Computed properties of BaSr3Hf4O12 (P4/mmm)

BaSr3Hf4O12 was derived from BaSr3Ti4O12 (P4/mmm) by replacing Ti by Hf.

We optimised the atoms and lattice with plane-wave r2SCAN in our DFT code, keeping the symmetry. We then ran G0W0@r2SCAN (VASP) on the result. For comparison we relaxed it with PBEsol (our DFT code).

Computing times, on virtual CPUs of a shared AMD EPYC server
Method | k-points | One run
r2SCAN (our DFT code) | 6×6×2 | 77 s on 1 CPU
PBEsol (our DFT code) | 6×6×2 | 44 s on 1 CPU
r2SCAN (our DFT code, second run) | 6×6×2 | 44 s on 1 CPU
MVS (VASP) | 6×6×2 | not given
HSE06 (our DFT code) | 3×3×1 | 36 s on 1 CPU
HSE12s (our DFT code) | 3×3×1 | 47 s on 1 CPU
G0W0@r2SCAN (VASP) | 4×4×1 | not given
G0W0+BSE (VASP) | 6×6×2 | not given
One run is the wall time to compute the 20-atom cell from scratch, at fixed geometry with those k-points, plus any analysis of its bands, orbitals and charges, which differs between methods. The time of a method with +BSE in its name includes its semilocal bands and screening, but not the run whose gap it borrows.

A machine-learned potential finds that this structure, once disturbed, distorts and gains at least 11 meV per atom. The G0W0@r2SCAN gap is rough, as its basis and k-mesh aren't fully converged.

The crystal is tetragonal (P4/mmm). Its primitive cell in extended XYZ format, in Å:
20
Lattice="4.1328 0 0 0 4.1328 0 0 0 16.5317" pbc="T T T"
O 2.066 2.066 0
O 2.066 2.066 8.266
O 2.066 2.066 4.154
O 2.066 2.066 12.378
O 0 2.066 2.133
O 0 2.066 14.399
O 2.066 0 2.133
O 2.066 0 14.399
O 0 2.066 6.211
O 0 2.066 10.321
O 2.066 0 6.211
O 2.066 0 10.321
Hf 2.066 2.066 2.106
Hf 2.066 2.066 14.426
Hf 2.066 2.066 6.21
Hf 2.066 2.066 10.321
Sr 0 0 8.266
Sr 0 0 4.157
Sr 0 0 12.375
Ba 0 0 0

At 0 K, r2SCAN finds a vibration that is very soft or unstable.

Band gap (eV): r2SCAN gives 4.29, G0W0@r2SCAN gives 5.54, PBEsol gives 3.65
Formation energy (eV/atom): r2SCAN gives −3.625, PBEsol gives −3.392
Volume per atom (Å³): r2SCAN gives 14.12, PBEsol gives 13.97
Harmonic-mean electron mass (m_e): r2SCAN gives 0.492, PBEsol gives 0.467

In r2SCAN the gap is indirect; the valence edge is mainly O p; the conduction edge is mainly Hf d. Excitons were added by the Bethe-Salpeter equation (G0W0+BSE, in VASP), on r2SCAN bands moved rigidly to the gap of G0W0@r2SCAN. The equation's k-mesh and limited bands can put its refractive index 5% off, or 10% near the absorption edge. Too narrow a borrowed gap puts the excitons too low by as much, and an index too high. In G0W0+BSE, the mean refractive index at 589 nm is 2.02.